Relaxed structures: Ba3Ti3O8

A uniaxial stress strained Ba3Ti3O8 along [100]. Positive strain is tensile. Indices refer to the conventional cell of the ordered crystal (C2/m). The atoms and the rest of the lattice relaxed, so that the only stress is the imposed one.

Ba3Ti3O8 (C2/m), spin-polarized, relaxed in PBE (VASP):
{"group": "C2/m", "cell": {"a": 10.09, "b": 5.682, "c": 7.03, "beta": 91.85}, "sites": [["Ba", "2c", 0, 0, 0.5], ["Ba", "4i", 0.1643, 0.5, 0.8309], ["O", "4f", 0.25, 0.25, 0.5], ["O", "4i", 0.1662, 0, 0.8388], ["O", "8j", 0.0822, 0.254, 0.1724], ["Ti", "2a", 0, 0, 0], ["Ti", "4i", 0.1829, 0.5, 0.3145]]}

Ba3Ti3O8 (C2/m), -2% uniaxial strain along [100], spin-polarized, relaxed in PBE (VASP):
{"group": "C2/m", "cell": {"a": 9.888, "b": 5.706, "c": 7.061, "beta": 91.55}, "sites": [["Ba", "2c", 0, 0, 0.5], ["Ba", "4i", 0.1652, 0.5, 0.831], ["O", "4f", 0.25, 0.25, 0.5], ["O", "4i", 0.1664, 0, 0.8392], ["O", "8j", 0.0818, 0.2537, 0.1724], ["Ti", "2a", 0, 0, 0], ["Ti", "4i", 0.1812, 0.5, 0.3156]]}

Ba3Ti3O8 (C2/m), -1% uniaxial strain along [100], spin-polarized, relaxed in PBE (VASP):
{"group": "C2/m", "cell": {"a": 9.989, "b": 5.694, "c": 7.045, "beta": 91.7}, "sites": [["Ba", "2c", 0, 0, 0.5], ["Ba", "4i", 0.1648, 0.5, 0.831], ["O", "4f", 0.25, 0.25, 0.5], ["O", "4i", 0.1663, 0, 0.839], ["O", "8j", 0.082, 0.2538, 0.1724], ["Ti", "2a", 0, 0, 0], ["Ti", "4i", 0.182, 0.5, 0.315]]}

Ba3Ti3O8 (C2/m), +1% uniaxial strain along [100], spin-polarized, relaxed in PBE (VASP):
{"group": "C2/m", "cell": {"a": 10.191, "b": 5.67, "c": 7.015, "beta": 92.0}, "sites": [["Ba", "2c", 0, 0, 0.5], ["Ba", "4i", 0.1639, 0.5, 0.8309], ["O", "4f", 0.25, 0.25, 0.5], ["O", "4i", 0.1661, 0, 0.8386], ["O", "8j", 0.0824, 0.2542, 0.1724], ["Ti", "2a", 0, 0, 0], ["Ti", "4i", 0.1837, 0.5, 0.3141]]}

Ba3Ti3O8 (C2/m), +2% uniaxial strain along [100], spin-polarized, relaxed in PBE (VASP):
{"group": "C2/m", "cell": {"a": 10.292, "b": 5.659, "c": 7.0, "beta": 92.15}, "sites": [["Ba", "2c", 0, 0, 0.5], ["Ba", "4i", 0.1634, 0.5, 0.8309], ["O", "4f", 0.25, 0.25, 0.5], ["O", "4i", 0.1661, 0, 0.8384], ["O", "8j", 0.0826, 0.2543, 0.1724], ["Ti", "2a", 0, 0, 0], ["Ti", "4i", 0.1844, 0.5, 0.3136]]}

Ba3Ti3O8 (C2/m), +2% uniaxial strain along [100], other dimensions held, spin-polarized, relaxed in PBE (VASP):
{"group": "C2/m", "cell": {"a": 10.292, "b": 5.682, "c": 7.03, "beta": 91.88}, "sites": [["Ba", "2c", 0, 0, 0.5], ["Ba", "4i", 0.1636, 0.5, 0.8312], ["O", "4f", 0.25, 0.25, 0.5], ["O", "4i", 0.166, 0, 0.8382], ["O", "8j", 0.0828, 0.2545, 0.1724], ["Ti", "2a", 0, 0, 0], ["Ti", "4i", 0.1844, 0.5, 0.3135]]}
